Relaxed structures: LaPdFeGe2

Biaxial strain was applied to LaPdFeGe2 in the (001) plane. Positive strain is tensile. Indices refer to the conventional cell of the ordered crystal (F222). On the tetragonal axes of the simpler crystal in which Fe and Pd aren't told apart, (001) is of the type {001}. The atoms and the rest of the lattice relaxed, so that the only stress is the imposed one.

LaPdFeGe2 (F222), -0.8% biaxial strain in the (001) plane, spin-polarized, relaxed in PBEsol (GPAW):
{"group": "F222", "cell": {"a": 5.933, "b": 5.95, "c": 10.261}, "sites": [["Fe", "4d", 0.25, 0.25, 0.75], ["Ge", "8g", 0, 0, 0.373], ["La", "4a", 0, 0, 0], ["Pd", "4c", 0.25, 0.25, 0.25]]}

LaPdFeGe2 (F222), -1.6% biaxial strain in the (001) plane, spin-polarized, relaxed in PBEsol (GPAW):
{"group": "F222", "cell": {"a": 5.885, "b": 5.902, "c": 10.355}, "sites": [["Fe", "4d", 0.25, 0.25, 0.75], ["Ge", "8g", 0, 0, 0.3739], ["La", "4a", 0, 0, 0], ["Pd", "4c", 0.25, 0.25, 0.25]]}

LaPdFeGe2 (F222), -2.4% biaxial strain in the (001) plane, spin-polarized, relaxed in PBEsol (GPAW):
{"group": "F222", "cell": {"a": 5.837, "b": 5.854, "c": 10.454}, "sites": [["Fe", "4d", 0.25, 0.25, 0.75], ["Ge", "8g", 0, 0, 0.3746], ["La", "4a", 0, 0, 0], ["Pd", "4c", 0.25, 0.25, 0.25]]}

LaPdFeGe2 (F222), -2.4% biaxial strain in the (001) plane, other dimensions held, spin-polarized, relaxed in PBEsol (GPAW):
{"group": "F222", "cell": {"a": 5.837, "b": 5.854, "c": 10.171}, "sites": [["Fe", "4d", 0.25, 0.25, 0.75], ["Ge", "8g", 0, 0, 0.3744], ["La", "4a", 0, 0, 0], ["Pd", "4c", 0.25, 0.25, 0.25]]}
